Computed properties of Ga3Y2Sb5 (Imm2)

This crystal was derived from Ga3Al2N5 (Imm2; itself made from GaN by substitution) by replacing N by Sb, then replacing Al by Y.

Structure relaxed by PBEsol in the program VASP. Relaxed separately: the machine-learned potential PET-MAD-S 1.6.

Computing times, on virtual CPUs of a shared server
Method | k-points | One run
PBEsol (VASP) | 5×5×5 | 3.1 min on 2 CPUs
r2SCAN (VASP) | 5×5×5 | 6.6 min on 2 CPUs
PET-MAD-S 1.6 | n/a | under 1 s on 1 CPU
One run is the wall time to compute the 10-atom cell from scratch, at fixed geometry with those k-points, plus any analysis of its bands, orbitals and charges, which differs between methods.

An atom moved by 1.0 Å as the cell relaxed, so its bonds may not be those that it was built with.

The crystal is orthorhombic (Imm2). Its primitive cell in fractional coordinates:
a, b, c = 4.496, 6.475, 10.87 Å; α, β, γ = 72.67°, 101.93°, 90°
Sb 0.2938 0.3324 0.5875
Sb 0.7062 0.9199 0.4125
Sb 0.0773 0.7043 0.1546
Sb 0.5 0.3536 0
Sb 0.9227 0.8589 0.8454
Y 0.6436 0.4216 0.2872
Y 0.3564 0.7087 0.7128
Ga 0.8001 0.1113 0.6002
Ga 0.1999 0.7115 0.3998
Ga 0 0.1279 0

Property | PBEsol | PET-MAD-S 1.6
Formation energy (eV/atom) | −0.233 | −0.368
Volume per atom (Å³) | 29.49 | 30.67
Bulk modulus (GPa) | n/a | 39

It has no band gap in PBEsol.

At 0 K, PET-MAD-S 1.6 finds no imaginary vibration in a supercell of 80 atoms.